Relaxed structures: ZrSnPt3Se10

In ZrSnPt3Se10 at 1.5 GPa, every Zr atom was replaced by Ti or Hf. Each began in the structure of ZrSnPt3Se10, and the atoms and the lattice relaxed at 1.5 GPa within its symmetry.

ZrSnPt3Se10 (P3m1), at 1.5 GPa, relaxed in LDA (SIESTA):
{"group": "P3m1", "cell": {"a": 3.729, "c": 25.907}, "sites": [["Pt", "1a", 0, 0, 0.1832], ["Pt", "1a", 0, 0, 0.8159], ["Pt", "1a", 0, 0, 0.9997], ["Se", "1b", "1/3", "2/3", 0.0495], ["Se", "1b", "1/3", "2/3", 0.2333], ["Se", "1b", "1/3", "2/3", 0.4495], ["Se", "1b", "1/3", "2/3", 0.6753], ["Se", "1b", "1/3", "2/3", 0.8654], ["Se", "1c", "2/3", "1/3", 0.1339], ["Se", "1c", "2/3", "1/3", 0.3276], ["Se", "1c", "2/3", "1/3", 0.5499], ["Se", "1c", "2/3", "1/3", 0.7657], ["Se", "1c", "2/3", "1/3", 0.95], ["Sn", "1a", 0, 0, 0.612], ["Zr", "1a", 0, 0, 0.389]]}

TiSnPt3Se10 (P3m1), at 1.5 GPa, relaxed in r2SCAN+D3(BJ) (our DFT code):
{"group": "P3m1", "cell": {"a": 3.707, "c": 27.015}, "sites": [["Pt", "1a", 0, 0, 0.0023], ["Pt", "1a", 0, 0, 0.1884], ["Pt", "1a", 0, 0, 0.8155], ["Se", "1b", "1/3", "2/3", 0.0503], ["Se", "1b", "1/3", "2/3", 0.2367], ["Se", "1b", "1/3", "2/3", 0.4413], ["Se", "1b", "1/3", "2/3", 0.6654], ["Se", "1b", "1/3", "2/3", 0.8633], ["Se", "1c", "2/3", "1/3", 0.1406], ["Se", "1c", "2/3", "1/3", 0.3344], ["Se", "1c", "2/3", "1/3", 0.5465], ["Se", "1c", "2/3", "1/3", 0.7671], ["Se", "1c", "2/3", "1/3", 0.9542], ["Sn", "1a", 0, 0, 0.6057], ["Ti", "1a", 0, 0, 0.3882]]}

TiSnPt3Se10 (P3m1), at 1.5 GPa, relaxed in rVV10 (our DFT code):
{"group": "P3m1", "cell": {"a": 3.79, "c": 26.951}, "sites": [["Pt", "1a", 0, 0, 0.0017], ["Pt", "1a", 0, 0, 0.1898], ["Pt", "1a", 0, 0, 0.8132], ["Se", "1b", "1/3", "2/3", 0.0509], ["Se", "1b", "1/3", "2/3", 0.2391], ["Se", "1b", "1/3", "2/3", 0.4427], ["Se", "1b", "1/3", "2/3", 0.6676], ["Se", "1b", "1/3", "2/3", 0.8621], ["Se", "1c", "2/3", "1/3", 0.1409], ["Se", "1c", "2/3", "1/3", 0.3348], ["Se", "1c", "2/3", "1/3", 0.5453], ["Se", "1c", "2/3", "1/3", 0.7638], ["Se", "1c", "2/3", "1/3", 0.9526], ["Sn", "1a", 0, 0, 0.606], ["Ti", "1a", 0, 0, 0.3894]]}

TiSnPt3Se10 (P3m1), at 1.5 GPa, relaxed in HSE06+D3(BJ) (our DFT code):
{"group": "P3m1", "cell": {"a": 3.675, "c": 25.804}, "sites": [["Pt", "1a", 0, 0, 0.0019], ["Pt", "1a", 0, 0, 0.1861], ["Pt", "1a", 0, 0, 0.8174], ["Se", "1b", "1/3", "2/3", 0.0514], ["Se", "1b", "1/3", "2/3", 0.236], ["Se", "1b", "1/3", "2/3", 0.4425], ["Se", "1b", "1/3", "2/3", 0.6696], ["Se", "1b", "1/3", "2/3", 0.8667], ["Se", "1c", "2/3", "1/3", 0.1368], ["Se", "1c", "2/3", "1/3", 0.3311], ["Se", "1c", "2/3", "1/3", 0.546], ["Se", "1c", "2/3", "1/3", 0.7673], ["Se", "1c", "2/3", "1/3", 0.9524], ["Sn", "1a", 0, 0, 0.6075], ["Ti", "1a", 0, 0, 0.3872]]}

TiSnPt3Se10 (P3m1), at 1.5 GPa, relaxed in LDA (SIESTA):
{"group": "P3m1", "cell": {"a": 3.694, "c": 25.806}, "sites": [["Pt", "1a", 0, 0, 0.0016], ["Pt", "1a", 0, 0, 0.1888], ["Pt", "1a", 0, 0, 0.8144], ["Se", "1b", "1/3", "2/3", 0.0524], ["Se", "1b", "1/3", "2/3", 0.2398], ["Se", "1b", "1/3", "2/3", 0.4438], ["Se", "1b", "1/3", "2/3", 0.6706], ["Se", "1b", "1/3", "2/3", 0.8648], ["Se", "1c", "2/3", "1/3", 0.1384], ["Se", "1c", "2/3", "1/3", 0.3323], ["Se", "1c", "2/3", "1/3", 0.5437], ["Se", "1c", "2/3", "1/3", 0.7631], ["Se", "1c", "2/3", "1/3", 0.9508], ["Sn", "1a", 0, 0, 0.6066], ["Ti", "1a", 0, 0, 0.3889]]}

HfSnPt3Se10 (P3m1), at 1.5 GPa, relaxed in r2SCAN+D3(BJ) (our DFT code) (doubtful: two programs disagree under rVV10):
{"group": "P3m1", "cell": {"a": 3.737, "c": 27.208}, "sites": [["Hf", "1a", 0, 0, 0.3889], ["Pt", "1a", 0, 0, 0], ["Pt", "1a", 0, 0, 0.1826], ["Pt", "1a", 0, 0, 0.8172], ["Se", "1b", "1/3", "2/3", 0.0471], ["Se", "1b", "1/3", "2/3", 0.23], ["Se", "1b", "1/3", "2/3", 0.446], ["Se", "1b", "1/3", "2/3", 0.6701], ["Se", "1b", "1/3", "2/3", 0.864], ["Se", "1c", "2/3", "1/3", 0.1358], ["Se", "1c", "2/3", "1/3", 0.3315], ["Se", "1c", "2/3", "1/3", 0.5528], ["Se", "1c", "2/3", "1/3", 0.7697], ["Se", "1c", "2/3", "1/3", 0.9529], ["Sn", "1a", 0, 0, 0.6112]]}

HfSnPt3Se10 (P3m1), at 1.5 GPa, relaxed in rVV10 (our DFT code) (doubtful: two programs disagree under rVV10):
{"group": "P3m1", "cell": {"a": 3.818, "c": 27.171}, "sites": [["Hf", "1a", 0, 0, 0.3898], ["Pt", "1a", 0, 0, 0.1843], ["Pt", "1a", 0, 0, 0.8148], ["Pt", "1a", 0, 0, 0.9996], ["Se", "1b", "1/3", "2/3", 0.0478], ["Se", "1b", "1/3", "2/3", 0.2326], ["Se", "1b", "1/3", "2/3", 0.4474], ["Se", "1b", "1/3", "2/3", 0.6722], ["Se", "1b", "1/3", "2/3", 0.8628], ["Se", "1c", "2/3", "1/3", 0.1363], ["Se", "1c", "2/3", "1/3", 0.3316], ["Se", "1c", "2/3", "1/3", 0.5515], ["Se", "1c", "2/3", "1/3", 0.7663], ["Se", "1c", "2/3", "1/3", 0.9514], ["Sn", "1a", 0, 0, 0.6114]]}

HfSnPt3Se10 (P3m1), at 1.5 GPa, relaxed in HSE06+D3(BJ) (our DFT code):
{"group": "P3m1", "cell": {"a": 3.706, "c": 25.986}, "sites": [["Hf", "1a", 0, 0, 0.3879], ["Pt", "1a", 0, 0, 0.1806], ["Pt", "1a", 0, 0, 0.8188], ["Pt", "1a", 0, 0, 0.9998], ["Se", "1b", "1/3", "2/3", 0.0483], ["Se", "1b", "1/3", "2/3", 0.2295], ["Se", "1b", "1/3", "2/3", 0.4479], ["Se", "1b", "1/3", "2/3", 0.6741], ["Se", "1b", "1/3", "2/3", 0.8671], ["Se", "1c", "2/3", "1/3", 0.1323], ["Se", "1c", "2/3", "1/3", 0.3274], ["Se", "1c", "2/3", "1/3", 0.5523], ["Se", "1c", "2/3", "1/3", 0.7698], ["Se", "1c", "2/3", "1/3", 0.9512], ["Sn", "1a", 0, 0, 0.613]]}

HfSnPt3Se10 (P3m1), at 1.5 GPa, relaxed in LDA (SIESTA):
{"group": "P3m1", "cell": {"a": 3.721, "c": 25.977}, "sites": [["Hf", "1a", 0, 0, 0.389], ["Pt", "1a", 0, 0, 0.1835], ["Pt", "1a", 0, 0, 0.8159], ["Pt", "1a", 0, 0, 0.9999], ["Se", "1b", "1/3", "2/3", 0.0496], ["Se", "1b", "1/3", "2/3", 0.2335], ["Se", "1b", "1/3", "2/3", 0.448], ["Se", "1b", "1/3", "2/3", 0.6749], ["Se", "1b", "1/3", "2/3", 0.8654], ["Se", "1c", "2/3", "1/3", 0.1341], ["Se", "1c", "2/3", "1/3", 0.3292], ["Se", "1c", "2/3", "1/3", 0.5497], ["Se", "1c", "2/3", "1/3", 0.7656], ["Se", "1c", "2/3", "1/3", 0.95], ["Sn", "1a", 0, 0, 0.6117]]}
